Relaxed structures: BaTiO3

In BaTiO3, a fraction x of the Ti atoms was replaced by Zr. Every composition used one cell of 10 atoms with 2 of these sites, and the atoms and the lattice relaxed.

Ba2ZrTiO6 (Fm-3m), relaxed in OFR2 (VASP):
{"group": "Fm-3m", "cell": {"a": 8.154}, "sites": [["Ba", "8c", 0.25, 0.25, 0.25], ["O", "24e", 0, 0, 0.2427], ["Ti", "4a", 0, 0, 0], ["Zr", "4b", 0, 0, 0.5]]}

BaZrO3 (Pm-3m), relaxed in OFR2 (VASP):
{"group": "Pm-3m", "cell": {"a": 4.186}, "sites": [["Ba", "1a", 0, 0, 0], ["O", "3c", 0, 0.5, 0.5], ["Zr", "1b", 0.5, 0.5, 0.5]]}
